Monoclinic CaPbSn2Te3S from first principles

This crystal was built from CaPbSn2Te4 (P2/m) by rearranging the Sn and Pb atoms into a pattern of space group Imma, then replacing 25% of the Te by S in an ordered pattern.

Method
VASP relaxed the cell in r2SCAN, with PBE PAW potentials (S, Ca_sv, Sn_d, Te, Pb_d), a 450 eV cutoff, Gaussian smearing of 0.02 eV. That geometry also served for the hybrid HSE06 (VASP).

Computing times, on virtual CPUs of a shared Intel Xeon server
Method | k-points | One run
r2SCAN (VASP) | 4×4×4 | not given
r2SCAN (GPAW) | 4×4×4 | 11 min on 8 CPUs
HSE06 (VASP) | 2×2×2 | not given
One run is the wall time to compute the 16-atom cell from scratch, at fixed geometry with those k-points, plus any analysis of its bands, orbitals and charges, which differs between methods.

A machine-learned potential finds that this structure, once disturbed, distorts and gains at least 25 meV per atom. Spin-orbit coupling is left out of the properties listed below, though the crystal holds Pb and Te. The formation energy's elemental references include the S8 molecule.

Structure
{"space_group": "C2/m (No. 12)", "abc_angstrom": [15.474, 8.927, 8.943], "angles": [90, 125.25, 90], "sites": [["Ca", "4e", 0.25, 0.25, 0], ["Sn", "2b", 0, 0.5, 0], ["Pb", "2a", 0, 0, 0], ["Sn", "4f", 0.25, 0.25, 0.5], ["Te", "8j", 0.4994, 0.2445, 0.2496], ["S", "4i", 0.747, 0, 0.2389], ["Te", "4i", 0.253, 0, 0.2519], ["Pb", "2c", 0, 0, 0.5], ["Sn", "2d", 0, 0.5, 0.5]]}

Properties
Property | r2SCAN | HSE06
Band gap (eV) | 0.35 | 0.52
Formation energy (eV/atom) | −0.710 | n/a
Volume per atom (Å³) | 31.53 | n/a
Harmonic-mean electron mass (m_e) | 0.219 | n/a

In r2SCAN the gap is direct in this ordered cell; the valence edge is mainly Te p and Sn s; the conduction edge is mainly Sn p and Pb p. PBEsol in the program VASP disagrees on the band gap, giving 0.05 eV.

Stability
At 0 K, the machine-learned potential MACE-MPA-0 finds it unstable, with imaginary vibration at the zone centre (down to 116i cm⁻¹).